Relaxed structures: VAu6Cu

In VAu6Cu, every Cu atom was replaced by Li, Ni or Zn. Each began in the structure of VAu6Cu, and the atoms and the lattice relaxed within its symmetry.

VAu6Cu (P4/mmm), spin-polarized, relaxed in r2SCAN (VASP):
{"group": "P4/mmm", "cell": {"a": 4.079, "c": 8.006}, "sites": [["Au", "1c", 0.5, 0.5, 0], ["Au", "1d", 0.5, 0.5, 0.5], ["Au", "4i", 0, 0.5, 0.2535], ["Cu", "1b", 0, 0, 0.5], ["V", "1a", 0, 0, 0]]}

VAu6Zn (P4/mmm), spin-polarized, relaxed in r2SCAN (VASP):
{"group": "P4/mmm", "cell": {"a": 4.1, "c": 8.062}, "sites": [["Au", "1c", 0.5, 0.5, 0], ["Au", "1d", 0.5, 0.5, 0.5], ["Au", "4i", 0, 0.5, 0.2509], ["V", "1a", 0, 0, 0], ["Zn", "1b", 0, 0, 0.5]]}

VAu6Li (P4/mmm), held on the lattice of VAu6Cu, spin-polarized, relaxed in PBEsol (GPAW):
{"group": "P4/mmm", "cell": {"a": 4.053, "c": 7.971}, "sites": [["Au", "1c", 0.5, 0.5, 0], ["Au", "1d", 0.5, 0.5, 0.5], ["Au", "4i", 0, 0.5, 0.2507], ["Li", "1b", 0, 0, 0.5], ["V", "1a", 0, 0, 0]]}
